Relaxed structures: NbRhSi

One point defect at a time was put into NbRhSi: Rh vacancy; Si-on-Rh antisite; Nb-on-Rh antisite. The perfect cell has 24 atoms. Its lattice was held, and the atoms relaxed.

A neutral Rh vacancy in NbRhSi (Pnma), 24-atom cell, relaxed in r2SCAN:
23
Lattice="-6.4115 3.7468 0 6.4115 3.7468 0 0 -3.7468 -7.3077" pbc="T T T"
Rh 4.127 0.937 -6.842
Si -4.62 0.937 -6.421
Si 1.701 0.937 -6.409
Nb -0.146 -0.965 -6.008
Nb -0.146 2.838 -6.008
Nb -3.346 2.763 -4.96
Nb 3.065 2.857 -4.96
Si -1.468 0.937 -4.648
Si 4.924 0.937 -4.544
Rh 0.957 0.937 -4.111
Rh 0.918 4.684 -4.104
Rh -0.93 -0.918 -3.184
Rh -0.93 2.791 -3.184
Si -4.918 2.796 -2.761
Si 1.493 2.824 -2.761
Nb -3.003 0.937 -2.386
Nb 3.377 0.937 -2.393
Nb 0.15 0.937 -1.277
Nb 0.095 4.684 -1.285
Si 4.641 2.714 -0.827
Si -1.77 2.907 -0.827
Rh -4.152 2.801 -0.47
Rh 2.26 2.819 -0.47

A neutral Rh vacancy in NbRhSi (Pnma), 24-atom cell, relaxed in PBEsol:
23
Lattice="-6.3707 3.736 0 6.3707 3.736 0 0 -3.736 -7.2759" pbc="T T T"
Rh 4.107 0.934 -6.824
Si -4.581 0.934 -6.394
Si 1.687 0.934 -6.376
Nb -0.144 -0.967 -5.977
Nb -0.144 2.835 -5.977
Nb -3.328 2.763 -4.939
Nb 3.042 2.841 -4.939
Si -1.469 0.934 -4.652
Si 4.89 0.934 -4.526
Rh 0.945 0.934 -4.09
Rh 0.918 4.67 -4.084
Rh -0.93 -0.912 -3.173
Rh -0.93 2.78 -3.173
Si -4.883 2.79 -2.747
Si 1.487 2.814 -2.747
Nb -2.975 0.934 -2.373
Nb 3.354 0.934 -2.388
Nb 0.148 0.934 -1.271
Nb 0.106 4.67 -1.286
Si 4.612 2.689 -0.813
Si -1.759 2.915 -0.813
Rh -4.13 2.791 -0.463
Rh 2.24 2.813 -0.463

A neutral Si-on-Rh antisite in NbRhSi (Pnma), 24-atom cell, relaxed in r2SCAN:
24
Lattice="-6.4115 3.7468 0 6.4115 3.7468 0 0 -3.7468 -7.3077" pbc="T T T"
Rh 4.146 0.937 -6.853
Si -2.278 0.937 -6.817
Si -4.811 0.937 -6.367
Si 1.781 0.937 -6.393
Nb -0.21 -0.849 -6.055
Nb -0.21 2.722 -6.055
Nb -3.339 2.711 -4.939
Nb 3.073 2.909 -4.939
Si 4.924 0.937 -4.585
Si -1.397 0.937 -4.476
Rh 1.009 0.937 -4.104
Rh 0.905 4.684 -4.106
Rh -0.914 -0.951 -3.195
Rh -0.914 2.825 -3.195
Si -4.926 2.799 -2.747
Si 1.485 2.821 -2.747
Nb -3.07 0.937 -2.412
Nb 3.41 0.937 -2.412
Nb 0.195 0.937 -1.284
Nb 0.06 4.684 -1.205
Si -1.743 2.764 -0.962
Si 4.668 2.857 -0.962
Rh -4.128 2.841 -0.443
Rh 2.284 2.78 -0.443

A neutral Si-on-Rh antisite in NbRhSi (Pnma), 24-atom cell, relaxed in PBEsol:
24
Lattice="-6.3707 3.736 0 6.3707 3.736 0 0 -3.736 -7.2759" pbc="T T T"
Si -2.267 0.934 -6.793
Rh 4.124 0.934 -6.827
Si 1.767 0.934 -6.361
Si -4.796 0.934 -6.342
Nb -0.21 -0.845 -6.023
Nb -0.21 2.713 -6.023
Nb -3.322 2.703 -4.922
Nb 3.049 2.901 -4.922
Si 4.885 0.934 -4.568
Si -1.396 0.934 -4.453
Rh 1.005 0.934 -4.083
Rh 0.902 4.67 -4.083
Rh -0.909 -0.953 -3.187
Rh -0.909 2.821 -3.187
Si -4.888 2.791 -2.732
Si 1.483 2.813 -2.732
Nb -3.047 0.934 -2.394
Nb 3.388 0.934 -2.399
Nb 0.195 0.934 -1.286
Nb 0.073 4.67 -1.205
Si -1.724 2.757 -0.96
Si 4.647 2.847 -0.96
Rh -4.104 2.83 -0.436
Rh 2.267 2.774 -0.436

A neutral Nb-on-Rh antisite in NbRhSi (Pnma), 24-atom cell, relaxed in r2SCAN:
24
Lattice="-6.4115 3.7468 0 6.4115 3.7468 0 0 -3.7468 -7.3077" pbc="T T T"
Nb -2.303 0.937 -6.866
Rh 4.153 0.937 -6.836
Si 1.784 0.937 -6.384
Si -4.831 0.937 -6.348
Nb -0.195 -0.857 -6.045
Nb -0.195 2.73 -6.045
Nb -3.356 2.741 -4.882
Nb 3.056 2.879 -4.882
Si 4.955 0.937 -4.593
Si -1.441 0.937 -4.467
Rh 0.967 0.937 -4.104
Rh 0.918 4.684 -4.082
Rh -0.912 -0.954 -3.214
Rh -0.912 2.828 -3.214
Si -4.927 2.819 -2.737
Si 1.484 2.801 -2.737
Nb -3.093 0.937 -2.373
Nb 3.42 0.937 -2.438
Nb 0.214 0.937 -1.291
Nb 0.117 4.684 -1.283
Si -1.711 2.726 -0.994
Si 4.701 2.894 -0.994
Rh -4.152 2.819 -0.442
Rh 2.259 2.802 -0.442

A neutral Nb-on-Rh antisite in NbRhSi (Pnma), 24-atom cell, relaxed in PBEsol:
24
Lattice="-6.3707 3.736 0 6.3707 3.736 0 0 -3.736 -7.2759" pbc="T T T"
Nb -2.292 0.934 -6.834
Rh 4.13 0.934 -6.813
Si 1.77 0.934 -6.354
Si -4.811 0.934 -6.323
Nb -0.196 -0.849 -6.016
Nb -0.196 2.717 -6.016
Nb -3.338 2.736 -4.868
Nb 3.032 2.868 -4.868
Si 4.919 0.934 -4.578
Si -1.442 0.934 -4.447
Rh 0.964 0.934 -4.081
Rh 0.915 4.67 -4.06
Rh -0.907 -0.952 -3.206
Rh -0.907 2.82 -3.206
Si -4.889 2.809 -2.722
Si 1.481 2.795 -2.722
Nb -3.068 0.934 -2.354
Nb 3.4 0.934 -2.425
Nb 0.211 0.934 -1.292
Nb 0.123 4.67 -1.277
Si -1.695 2.726 -0.988
Si 4.676 2.878 -0.988
Rh -4.125 2.812 -0.436
Rh 2.246 2.792 -0.436
